Relaxed structures: AsGaSe2Te

In AsGaSe2Te, every As atom was replaced by Al, In or Bi. Each began in the structure of AsGaSe2Te, and the atoms and the lattice relaxed within its symmetry.

InGaSe2Te (R3m), held on the lattice of AsGaSe2Te, relaxed in PBE+D3(BJ) (VASP):
{"group": "R3m", "cell": {"a": 3.858, "c": 27.409}, "sites": [["Ga", "3a", 0, 0, 0.5978], ["In", "3a", 0, 0, 0.3925], ["Se", "3a", 0, 0, 0.7784], ["Se", "3a", 0, 0, 0.9924], ["Te", "3a", 0, 0, 0.2097]]}
